Monoclinic ScSbSe3 from first principles

This crystal was modelled from BiSbTe3 (Cc; itself made from Sb2Te3 by substitution) by replacing Te by Se, then replacing Bi by Sc.

VASP relaxed the cell in PBEsol, with PBE PAW potentials (Sc_sv, Se, Sb), a 450 eV cutoff, Gaussian smearing of 0.02 eV. That geometry also served for the hybrid HSEsol (VASP) and r2SCAN (VASP).

Computing times, on virtual CPUs of a shared Intel Xeon server
Method | k-points | One run
PBEsol (VASP) | 5×5×4 | 4.6 min on 1 CPU
r2SCAN (VASP) | 5×5×4 | 11 min on 2 CPUs
HSEsol (VASP) | 3×3×2 | 15 min on 2 CPUs
One run is the wall time to compute the 10-atom cell from scratch, at fixed geometry with those k-points, plus any analysis of its bands, orbitals and charges, which differs between methods.

An atom moved by 1.0 Å as the cell relaxed, so its bonds may not be those that it was built with. The cell's proportions changed by 70% as it relaxed. Spin-orbit coupling is left out of the properties listed below, though the crystal holds Sb.

Monoclinic, Cc (No. 9), with a = 12.676 Å, b = 6.655 Å, c = 6.924 Å, β = 115.6°
Sb 4a (0.1570, 0.669, 0.172)
Se 4a (0.1907, 0.012, 0.955), 4a (0.3226, 0.490, 0.053), 4a (0.4879, 0.050, 0.736)
Sc 4a (0.3418, 0.171, 0.334)

Sc has 6 Se at 2.67 to 2.82 Å; Sb has 6 Se at 2.77 to 2.95 Å.

Property | Method and value
Band gap (eV) | PBEsol gives 0.39, HSEsol gives 0.71, r2SCAN gives 0.53
Formation energy (eV/atom) | PBEsol gives −0.843
Volume per atom (Å³) | PBEsol gives 26.34
Harmonic-mean electron mass (m_e) | PBEsol gives 0.360
Harmonic-mean hole mass (m_e) | PBEsol gives 0.41

In PBEsol the gap is indirect; the valence edge is mainly Se p. The machine-learned potential PET-MAD-S 1.6 has no result, as it relaxes the parent to another structure.